Relaxed structures: Bi2SSeI2

Sheets with different numbers of (100) layers were taken from layered Bi2SSeI2, stacked as in the bulk. Indices refer to the conventional cell of the ordered crystal (Pm). Each sheet stands free in vacuum, and its atoms and in-plane lattice relaxed.

Bi2SSeI2 (Pm), relaxed in rVV10 (our DFT code):
{"group": "Pm", "cell": {"a": 6.592, "b": 4.25, "c": 7.63, "beta": 92.78}, "sites": [["Bi", "1a", 0.0174, 0, 0.9975], ["Bi", "1b", 0.9666, 0.5, 0.5608], ["I", "1a", 0.2805, 0, 0.3868], ["I", "1b", 0.7051, 0.5, 0.171], ["S", "1b", 0.2252, 0.5, 0.8517], ["Se", "1a", 0.7275, 0, 0.7064]]}

Bi2SSeI2 (Pm), relaxed in r2SCAN+D3(BJ) (our DFT code):
{"group": "Pm", "cell": {"a": 6.799, "b": 4.194, "c": 7.484, "beta": 92.95}, "sites": [["Bi", "1a", 0.0082, 0, 0.9984], ["Bi", "1b", 0.9749, 0.5, 0.5601], ["I", "1a", 0.2742, 0, 0.3873], ["I", "1b", 0.7109, 0.5, 0.1711], ["S", "1b", 0.2093, 0.5, 0.8571], ["Se", "1a", 0.7446, 0, 0.7002]]}

A sheet of Bi2SSeI2 (Pm), 1 layer, relaxed in HSE06+D3 (VASP):
6
Lattice="7.3954 0 0 0 4.2009 0 0 0 16.7897" pbc="T T F"
I 2.73 0 6.403
S 6.341 2.1 6.984
Bi 0.01 0 8.368
Bi 4.127 2.1 8.433
Se 5.182 0 10.027
I 1.411 2.1 10.384

A sheet of Bi2SSeI2 (Pm), 1 layer, relaxed in rVV10 (our DFT code):
6
Lattice="7.4485 0 0 0 4.2397 0 0 0 16.7897" pbc="T T F"
I 2.715 0 6.348
S 6.396 2.12 6.926
Bi 0.034 0 8.347
Bi 4.135 2.12 8.451
Se 5.212 0 10.088
I 1.451 2.12 10.438

A sheet of Bi2SSeI2 (Pm), 1 layer, relaxed in r2SCAN+D3(BJ) (our DFT code):
6
Lattice="7.3602 0 0 0 4.1999 0 0 0 16.7897" pbc="T T F"
I 2.704 0 6.374
S 6.322 2.1 6.969
Bi 0.025 0 8.367
Bi 4.093 2.1 8.436
Se 5.147 0 10.039
I 1.416 2.1 10.415

A sheet of Bi2SSeI2 (Pm), 2 layers, relaxed in HSE06+D3 (VASP):
12
Lattice="7.4338 0 0 0 4.2009 0 0 0 23.3686" pbc="T T F"
I 2.716 0 6.208
S 6.298 2.1 6.752
Bi 7.382 0 8.124
Bi 4.111 2.1 8.233
Se 5.19 0 9.818
I 1.338 2.1 10.127
I 3.132 0 13.246
S 6.718 2.1 13.77
Bi 0.363 0 15.148
Bi 4.526 2.1 15.254
Se 5.6 0 16.837
I 1.772 2.1 17.156

A sheet of Bi2SSeI2 (Pm), 2 layers, relaxed in rVV10 (our DFT code):
12
Lattice="7.5119 0 0 0 4.2392 0 0 0 23.3686" pbc="T T F"
I 2.718 0 6.288
S 6.344 2.12 6.799
Bi 7.473 0 8.19
Bi 4.134 2.12 8.394
Se 5.263 0 10.012
I 1.358 2.12 10.275
I 3.143 0 13.105
S 6.781 2.12 13.575
Bi 0.387 0 14.984
Bi 4.564 2.12 15.183
Se 5.678 0 16.795
I 1.819 2.12 17.074

A sheet of Bi2SSeI2 (Pm), 2 layers, relaxed in r2SCAN+D3(BJ) (our DFT code):
12
Lattice="7.4059 0 0 0 4.1958 0 0 0 23.3686" pbc="T T F"
I 2.696 0 6.229
S 6.277 2.098 6.776
Bi 7.368 0 8.157
Bi 4.084 2.098 8.29
Se 5.172 0 9.882
I 1.342 2.098 10.193
I 3.106 0 13.186
S 6.693 2.098 13.7
Bi 0.373 0 15.09
Bi 4.497 2.098 15.224
Se 5.577 0 16.811
I 1.776 2.098 17.134

A sheet of Bi2SSeI2 (Pm), 3 layers, relaxed in HSE06+D3 (VASP):
18
Lattice="7.4612 0 0 0 4.2022 0 0 0 29.9476" pbc="T T F"
I 2.732 0 6.09
S 6.316 2.101 6.621
Bi 7.407 0 7.989
Bi 4.135 2.101 8.108
Se 5.222 0 9.689
I 1.342 2.101 9.983
I 3.118 0 13.061
S 6.66 2.101 13.534
Bi 0.302 0 14.894
Bi 4.507 2.101 15.065
Se 5.61 0 16.633
I 1.693 2.101 16.891
I 3.46 0 19.97
S 7.049 2.101 20.476
Bi 0.674 0 21.85
Bi 4.864 2.101 21.968
Se 5.945 0 23.547
I 2.09 2.101 23.852

A sheet of Bi2SSeI2 (Pm), 3 layers, relaxed in rVV10 (our DFT code):
18
Lattice="7.5473 0 0 0 4.2417 0 0 0 29.9476" pbc="T T F"
I 2.73 0 6.278
S 6.363 2.121 6.774
Bi 7.498 0 8.16
Bi 4.158 2.121 8.375
Se 5.295 0 9.989
I 1.36 2.121 10.236
I 3.143 0 13.049
S 6.697 2.121 13.444
Bi 0.31 0 14.82
Bi 4.544 2.121 15.133
Se 5.714 0 16.72
I 1.709 2.121 16.907
I 3.485 0 19.723
S 7.133 2.121 20.177
Bi 0.711 0 21.583
Bi 4.92 2.121 21.791
Se 6.041 0 23.399
I 2.155 2.121 23.663

A sheet of Bi2SSeI2 (Pm), 3 layers, relaxed in r2SCAN+D3(BJ) (our DFT code):
18
Lattice="7.4285 0 0 0 4.1951 0 0 0 29.9476" pbc="T T F"
I 2.705 0 6.114
S 6.29 2.098 6.65
Bi 7.387 0 8.027
Bi 4.101 2.098 8.17
Se 5.195 0 9.76
I 1.345 2.098 10.059
I 3.096 0 13.043
S 6.627 2.098 13.505
Bi 0.312 0 14.874
Bi 4.474 2.098 15.085
Se 5.589 0 16.656
I 1.692 2.098 16.912
I 3.433 0 19.899
S 7.024 2.098 20.401
Bi 0.686 0 21.789
Bi 4.831 2.098 21.931
Se 5.917 0 23.516
I 2.099 2.098 23.828
